Relaxed structures: FeGa3

Biaxial strain was applied to FeGa3 in the (001) plane. Positive strain is tensile. The atoms and the rest of the lattice relaxed, so that the only stress is the imposed one.

FeGa3 (P42/mnm), -1.5% biaxial strain in the (001) plane, relaxed in PBE (VASP):
{"group": "P4_2/mnm", "cell": {"a": 6.173, "c": 6.664}, "sites": [["Fe", "4f", 0.1562, 0.8438, 0.5], ["Ga", "4c", 0, 0.5, 0], ["Ga", "8j", 0.157, 0.157, 0.2633]]}

FeGa3 (P42/mnm), +1.5% biaxial strain in the (001) plane, relaxed in PBE (VASP):
{"group": "P4_2/mnm", "cell": {"a": 6.361, "c": 6.467}, "sites": [["Fe", "4f", 0.1565, 0.8435, 0.5], ["Ga", "4c", 0, 0.5, 0], ["Ga", "8j", 0.1545, 0.1545, 0.2626]]}

FeGa3 (P42/mnm), +3% biaxial strain in the (001) plane, relaxed in PBE (VASP):
{"group": "P4_2/mnm", "cell": {"a": 6.455, "c": 6.367}, "sites": [["Fe", "4f", 0.1565, 0.8435, 0.5], ["Ga", "4c", 0, 0.5, 0], ["Ga", "8j", 0.1533, 0.1533, 0.2619]]}

FeGa3 (P42/mnm), +3% biaxial strain in the (001) plane, other dimensions held, relaxed in PBE (VASP):
{"group": "P4_2/mnm", "cell": {"a": 6.455, "c": 6.566}, "sites": [["Fe", "4f", 0.1574, 0.8426, 0.5], ["Ga", "4c", 0, 0.5, 0], ["Ga", "8j", 0.1543, 0.1543, 0.2636]]}
